Magnetic moments of Dy3Co6Sn5 (Immm)

The starting structure is Materials Project mp-20703.

VASP relaxed the atoms and the lattice in PBE, with PBE PAW potentials (Co, Sn_d, Dy_3), a 520 eV cutoff, Gaussian smearing of 0.1 eV and 7×7×7 k-points along the computed cell's own vectors. The spins are collinear and spin–orbit coupling is left out, so no moment has an orbital part. An atom's moment is the part within a sphere round it, so the atoms' moments needn't add up to the cell's. In a test, such moments on V to Ni lay typically 0.2 to 0.4 μB from measured ordered moments. In a test, a search of spin orders like the one below ended with antiparallel spins for three in four known antiferromagnets, and with parallel ones for seven in eight ferromagnets.

Computing times, on virtual CPUs of a shared server
Method | k-points | Work | Runs | Total CPU time
PBE (VASP) | 7×7×7 | 1 cell of 14 atoms, relaxed | 8 | 15 h
A total includes any relaxation, mostly from another method's geometry, and further runs for band edges, spin states, other properties or references, whose cells and meshes can differ.

The 4f electrons of Dy are frozen in the core, as in Dy³⁺, so no computed moment includes theirs. By Hund's rules the free ion has 10 μB, from spin and orbit together, and a crystal's field can lower that. The PBE formation energy is against the pure elements, each relaxed by the same method, and has no fitted corrections. In a test on known compounds, such values lay typically 0.05 eV per atom from measured enthalpies, and over 0.18 in one case of ten. It doesn't show whether the crystal is stable against other compounds.

The crystal is orthorhombic (Immm). Its 14-atom cell in POSCAR format:
Dy3Co6Sn5
1.0
4.301 0 0
-2.1505 4.8442 6.1818
2.1505 -4.8442 6.1818
Co Sn Dy
6 5 3
Direct
0.2736 0.3808 0.8335
0.7264 0.6192 0.1665
0.7264 0.8335 0.3808
0.1985 0.6985 0.3015
0.8015 0.3015 0.6985
0.2736 0.1665 0.6192
0.6583 0.9807 0.6641
0.6583 0.3359 0.0193
0.3417 0.6641 0.9807
0.5 0.5 0.5
0.3417 0.0193 0.3359
0 0.3174 0.3174
0 0.6826 0.6826
0 0 0

Spin moments in μB, without the 4f electrons of Dy, in the same order of atoms:
PBE: −0.59 0.59 0.59 1.34 −1.34 −0.59 0.00 0.00 0.00 0.00 0.00 0.00 0.00 0.00

Net spin moment of the 14-atom cell, without the 4f electrons of Dy: PBE gives 0.00 μB
Formation energy: PBE gives −0.346 eV/atom
Volume: PBE gives 18.40 Å³ per atom

In PBE the state given has antiparallel spins that cancel, and no gap or one of under 0.1 eV. Its spins started with sizes of 2.5 μB on Co. The crystal was first relaxed from a start with parallel spins, and two other patterns of signs were then tried at that geometry. The lower lay 15 meV per atom of Co below the first state, so it was relaxed in its turn and is the one given. The first had parallel spins, with a net moment of 4.06 μB for this cell. An order that wasn't tried may lie lower. The relaxation kept the symmetry of the atoms and their starting spins. Any distortions of under 0.02 Å were then averaged out.

The measured lattice constant a is 4.303 Å (Pottgen, 1995), while PBE gives 4.301 Å. The measured lattice constant b is 9.676 Å (Pottgen, 1995), while PBE gives 9.688 Å. The measured lattice constant c is 12.35 Å (Pottgen, 1995), while PBE gives 12.364 Å.